Relaxed structures: FeCr2S4

One point defect at a time was put into FeCr2S4: Cr vacancy; Fe-on-Cr antisite; S interstitial. The perfect cell has 28 atoms. Its lattice was held, and the atoms relaxed.

A neutral Cr vacancy in FeCr2S4 (Fd-3m), 28-atom cell, spin-polarized, relaxed in PBEsol:
{"group": "P2/m", "cell": {"a": 6.856, "b": 6.856, "c": 9.696, "beta": 90.0}, "sites": [["Cr", "1b", 0, 0.5, 0], ["Cr", "1e", 0.5, 0.5, 0], ["Cr", "1g", 0.5, 0, 0.5], ["Cr", "4o", 0.2457, 0.2457, 0.2538], ["Fe", "2m", 0.2462, 0, 0.8762], ["Fe", "2n", 0.2573, 0.5, 0.619], ["S", "2m", 0.0205, 0, 0.2414], ["S", "2m", 0.489, 0, 0.2583], ["S", "2n", 0.0151, 0.5, 0.2449], ["S", "2n", 0.4815, 0.5, 0.2414], ["S", "4o", 0.2502, 0.2664, 0.0075], ["S", "4o", 0.2611, 0.2418, 0.4885]]}

A neutral Fe-on-Cr antisite in FeCr2S4 (Fd-3m), 28-atom cell, spin-polarized, relaxed in PBEsol:
{"group": "P2/m", "cell": {"a": 6.856, "b": 6.856, "c": 9.696, "beta": 90.0}, "sites": [["Cr", "1b", 0, 0.5, 0], ["Cr", "1e", 0.5, 0.5, 0], ["Cr", "1g", 0.5, 0, 0.5], ["Cr", "4o", 0.2465, 0.2487, 0.2516], ["Fe", "1c", 0, 0, 0.5], ["Fe", "2m", 0.2501, 0, 0.8751], ["Fe", "2n", 0.2542, 0.5, 0.6229], ["S", "2m", 0.0093, 0, 0.2575], ["S", "2m", 0.485, 0, 0.258], ["S", "2n", 0.0124, 0.5, 0.2444], ["S", "2n", 0.4829, 0.5, 0.2435], ["S", "4o", 0.2482, 0.2364, 0.4945], ["S", "4o", 0.2494, 0.2638, 0.0078]]}

A neutral S interstitial in FeCr2S4 (Fd-3m), 28-atom cell, spin-polarized, relaxed in PBEsol:
29
Lattice="-4.8479 0 4.8479 -4.8479 0 -4.8479 0 -9.6957 0" pbc="T T T"
Cr -3.688 -8.453 -3.666
S -3.602 -6.069 -3.586
S -6.058 -3.588 -3.567
S -3.628 -1.148 -3.602
Cr -6.06 -1.151 -3.542
Fe -7.248 -6.924 -2.327
S -7.919 -4.894 -1.548
Cr -3.298 -6.179 -1.359
S -3.595 -8.429 -1.287
Cr -1.355 -8.112 -1.329
Cr -5.807 -3.84 -1.232
S -6.26 -1.451 -1.209
S -3.485 -3.733 -1.134
S -5.638 -6.176 -0.999
S -1.269 -0.737 -1.029
Fe -9.522 -4.669 -0.105
Fe -4.891 -0.082 -0.031
S -3.759 -6.132 0.97
S -6.123 -3.885 1.038
S -1.218 -8.35 1.167
S -6.138 -8.461 1.27
Cr -3.729 -3.774 1.303
S -3.575 -1.276 1.315
Cr -6.184 -6.219 1.469
Fe -6.905 -2.38 2.503
S -4.864 -3.065 3.329
S -3.756 -8.339 3.678
S -5.963 -5.943 3.683
Cr -3.769 -1.001 3.699
